Relaxed structures: La3YO6

In La3YO6, every O atom was replaced by S or Se. Each began in the structure of La3YO6, and the atoms and the lattice relaxed within its symmetry.

La3YO6 (P3m1), relaxed in HSE06 (our DFT code):
{"group": "P3m1", "cell": {"a": 3.857, "c": 12.125}, "sites": [["La", "1a", 0, 0, 0.8728], ["La", "1c", "2/3", "1/3", 0.1283], ["La", "1c", "2/3", "1/3", 0.612], ["O", "1a", 0, 0, 0.1888], ["O", "1a", 0, 0, 0.6724], ["O", "1b", "1/3", "2/3", 0.007], ["O", "1b", "1/3", "2/3", 0.493], ["O", "1c", "2/3", "1/3", 0.3329], ["O", "1c", "2/3", "1/3", 0.8208], ["Y", "1a", 0, 0, 0.372]]}

La3YO6 (P3m1), relaxed in LDA (CP2K):
{"group": "P3m1", "cell": {"a": 3.833, "c": 11.852}, "sites": [["La", "1a", 0, 0, 0.8736], ["La", "1c", "2/3", "1/3", 0.1281], ["La", "1c", "2/3", "1/3", 0.6101], ["O", "1a", 0, 0, 0.1896], ["O", "1a", 0, 0, 0.6717], ["O", "1b", "1/3", "2/3", 0.0072], ["O", "1b", "1/3", "2/3", 0.4916], ["O", "1c", "2/3", "1/3", 0.3347], ["O", "1c", "2/3", "1/3", 0.8199], ["Y", "1a", 0, 0, 0.3735]]}

La3YS6 (P3m1), relaxed in PBEsol (our DFT code):
{"group": "P3m1", "cell": {"a": 4.56, "c": 13.752}, "sites": [["La", "1a", 0, 0, 0.8788], ["La", "1c", "2/3", "1/3", 0.1236], ["La", "1c", "2/3", "1/3", 0.6085], ["S", "1a", 0, 0, 0.1843], ["S", "1a", 0, 0, 0.6717], ["S", "1b", "1/3", "2/3", 0.0045], ["S", "1b", "1/3", "2/3", 0.4928], ["S", "1c", "2/3", "1/3", 0.3363], ["S", "1c", "2/3", "1/3", 0.821], ["Y", "1a", 0, 0, 0.3786]]}

La3YS6 (P3m1), relaxed in LDA (CP2K):
{"group": "P3m1", "cell": {"a": 4.539, "c": 13.671}, "sites": [["La", "1a", 0, 0, 0.879], ["La", "1c", "2/3", "1/3", 0.1246], ["La", "1c", "2/3", "1/3", 0.6072], ["S", "1a", 0, 0, 0.1856], ["S", "1a", 0, 0, 0.671], ["S", "1b", "1/3", "2/3", 0.0049], ["S", "1b", "1/3", "2/3", 0.4909], ["S", "1c", "2/3", "1/3", 0.3376], ["S", "1c", "2/3", "1/3", 0.8205], ["Y", "1a", 0, 0, 0.3787]]}

La3YSe6 (P3m1), relaxed in PBEsol (our DFT code):
{"group": "P3m1", "cell": {"a": 4.752, "c": 14.338}, "sites": [["La", "1a", 0, 0, 0.8805], ["La", "1c", "2/3", "1/3", 0.1219], ["La", "1c", "2/3", "1/3", 0.6072], ["Se", "1a", 0, 0, 0.1842], ["Se", "1a", 0, 0, 0.672], ["Se", "1b", "1/3", "2/3", 0.0041], ["Se", "1b", "1/3", "2/3", 0.4926], ["Se", "1c", "2/3", "1/3", 0.3364], ["Se", "1c", "2/3", "1/3", 0.8211], ["Y", "1a", 0, 0, 0.3802]]}

La3YSe6 (P3m1), relaxed in r2SCAN (our DFT code):
{"group": "P3m1", "cell": {"a": 4.764, "c": 15.026}, "sites": [["La", "1a", 0, 0, 0.8794], ["La", "1c", "2/3", "1/3", 0.123], ["La", "1c", "2/3", "1/3", 0.6103], ["Se", "1a", 0, 0, 0.1861], ["Se", "1a", 0, 0, 0.675], ["Se", "1b", "1/3", "2/3", 0.0042], ["Se", "1b", "1/3", "2/3", 0.4932], ["Se", "1c", "2/3", "1/3", 0.3318], ["Se", "1c", "2/3", "1/3", 0.8199], ["Y", "1a", 0, 0, 0.3772]]}

La3YSe6 (P3m1), relaxed in LDA (CP2K):
{"group": "P3m1", "cell": {"a": 4.706, "c": 14.443}, "sites": [["La", "1a", 0, 0, 0.8806], ["La", "1c", "2/3", "1/3", 0.1231], ["La", "1c", "2/3", "1/3", 0.6067], ["Se", "1a", 0, 0, 0.1867], ["Se", "1a", 0, 0, 0.6731], ["Se", "1b", "1/3", "2/3", 0.0044], ["Se", "1b", "1/3", "2/3", 0.4909], ["Se", "1c", "2/3", "1/3", 0.3357], ["Se", "1c", "2/3", "1/3", 0.819], ["Y", "1a", 0, 0, 0.3798]]}
